Relaxed structures: La4RuIr

In La4RuIr, every Ir atom was replaced by Cu, Zn or Au. Each began in the structure of La4RuIr, and the atoms and the lattice relaxed within its symmetry.

La4RuIr (Cmmm), relaxed in vdW-DF (SIESTA):
{"group": "Cmmm", "cell": {"a": 9.68, "b": 9.723, "c": 4.389}, "sites": [["Ir", "2c", 0, 0.5, 0.5], ["La", "4g", 0.2009, 0.5, 0], ["La", "4j", 0, 0.197, 0.5], ["Ru", "2a", 0, 0, 0]]}

La4RuCu (Cmmm), relaxed in PBEsol (our DFT code):
{"group": "Cmmm", "cell": {"a": 9.287, "b": 9.567, "c": 4.3}, "sites": [["Cu", "2c", 0, 0.5, 0.5], ["La", "4g", 0.2067, 0.5, 0], ["La", "4j", 0, 0.1916, 0.5], ["Ru", "2a", 0, 0, 0]]}

La4RuCu (Cmmm), relaxed in vdW-DF (SIESTA):
{"group": "Cmmm", "cell": {"a": 9.739, "b": 9.91, "c": 4.391}, "sites": [["Cu", "2c", 0, 0.5, 0.5], ["La", "4g", 0.2109, 0.5, 0], ["La", "4j", 0, 0.1934, 0.5], ["Ru", "2a", 0, 0, 0]]}

La4RuZn (Cmmm), unstable to distortion according to a learned potential, relaxed in PBEsol (our DFT code):
{"group": "Cmmm", "cell": {"a": 9.792, "b": 10.168, "c": 4.043}, "sites": [["La", "4h", 0.1959, 0, 0.5], ["La", "4i", 0, 0.2705, 0], ["Ru", "2a", 0, 0, 0], ["Zn", "2c", 0, 0.5, 0.5]]}

La4RuZn (Cmmm), unstable to distortion according to a learned potential, relaxed in vdW-DF (SIESTA):
{"group": "Cmmm", "cell": {"a": 10.101, "b": 10.417, "c": 4.229}, "sites": [["La", "4h", 0.1944, 0, 0.5], ["La", "4i", 0, 0.2722, 0], ["Ru", "2a", 0, 0, 0], ["Zn", "2c", 0, 0.5, 0.5]]}

La4RuAu (Cmmm), unstable to distortion according to a learned potential, relaxed in PBEsol (our DFT code):
{"group": "Cmmm", "cell": {"a": 9.75, "b": 9.821, "c": 4.233}, "sites": [["Au", "2c", 0, 0.5, 0.5], ["La", "4g", 0.2193, 0.5, 0], ["La", "4j", 0, 0.1901, 0.5], ["Ru", "2a", 0, 0, 0]]}

La4RuAu (Cmmm), unstable to distortion according to a learned potential, relaxed in vdW-DF (SIESTA):
{"group": "Cmmm", "cell": {"a": 10.049, "b": 10.094, "c": 4.387}, "sites": [["Au", "2c", 0, 0.5, 0.5], ["La", "4g", 0.2197, 0.5, 0], ["La", "4j", 0, 0.19, 0.5], ["Ru", "2a", 0, 0, 0]]}

La4RuCu (Cmmm), held on the lattice of La4RuIr, relaxed in r2SCAN (our DFT code):
{"group": "Cmmm", "cell": {"a": 9.546, "b": 9.592, "c": 4.312}, "sites": [["Cu", "2c", 0, 0.5, 0.5], ["La", "4g", 0.2109, 0.5, 0], ["La", "4j", 0, 0.1938, 0.5], ["Ru", "2a", 0, 0, 0]]}

La4RuCu (Cmmm), held on the lattice of La4RuIr, relaxed in PBEsol (our DFT code):
{"group": "Cmmm", "cell": {"a": 9.418, "b": 9.464, "c": 4.255}, "sites": [["Cu", "2c", 0, 0.5, 0.5], ["La", "4g", 0.2093, 0.5, 0], ["La", "4j", 0, 0.1937, 0.5], ["Ru", "2a", 0, 0, 0]]}

La4RuCu (Cmmm), held on the lattice of La4RuIr, relaxed in vdW-DF (SIESTA):
{"group": "Cmmm", "cell": {"a": 9.68, "b": 9.721, "c": 4.389}, "sites": [["Cu", "2c", 0, 0.5, 0.5], ["La", "4g", 0.2104, 0.5, 0], ["La", "4j", 0, 0.1949, 0.5], ["Ru", "2a", 0, 0, 0]]}
